Crystal record: Ba2AgAu4Sb3 (P-4m2)

The starting structure is a calculated one from the Alexandria database (agm004530237).

Method
Structure relaxed by r2SCAN in the program VASP. Relaxed separately: PBEsol (VASP) and the machine-learned potential MACE-MPA-0.

Computing times, on virtual CPUs of a shared AMD EPYC server
Method | k-points | One run
r2SCAN (VASP) | 7×7×3 | not given
r2SCAN (GPAW) | 7×7×3 | 14 min on 8 CPUs
PBEsol (VASP) | 7×7×3 | not given
rSCAN (VASP) | 7×7×3 | not given
MVS (VASP) | 7×7×3 | not given
HSE06 (VASP) | 8×8×4 | not given
MACE-MPA-0 | n/a | under 1 s on 1 CPU
One run is the wall time to compute the 10-atom cell from scratch, at fixed geometry with those k-points, plus any analysis of its bands, orbitals and charges, which differs between methods. HSE06 (VASP) takes its exact exchange from every second k-point along each axis.

The density of states is a broadened average over interpolated bands, and can be 20% or more from the value at the Fermi level itself. The k-mesh alone can make changes of about 3% in the density of states, so its trend here is hardly resolved.

Structure
{"space_group": "P-4m2 (No. 115)", "abc_angstrom": [4.849, 4.849, 11.057], "angles": [90, 90, 90], "sites": [["Ag", "1a", 0, 0, 0], ["Sb", "1b", 0.5, 0.5, 0], ["Sb", "2g", 0.5, 0, 0.37], ["Ba", "2g", 0, 0.5, 0.2555], ["Au", "1c", 0.5, 0.5, 0.5], ["Au", "1d", 0, 0, 0.5], ["Au", "2g", 0.5, 0, 0.1248]]}

Properties
Property | r2SCAN | PBEsol | MACE-MPA-0
Formation energy (eV/atom) | −0.656 | −0.594 | −0.584
Volume per atom (Å³) | 26.00 | 25.07 | 26.82
Density of states at E_F (states/eV per atom) | 0.27 | 0.28 | n/a

It has no band gap in r2SCAN. It has none in HSE06 either.

Stability
At 0 K, MACE-MPA-0 finds it unstable, with imaginary vibration at the zone centre (down to 26i cm⁻¹).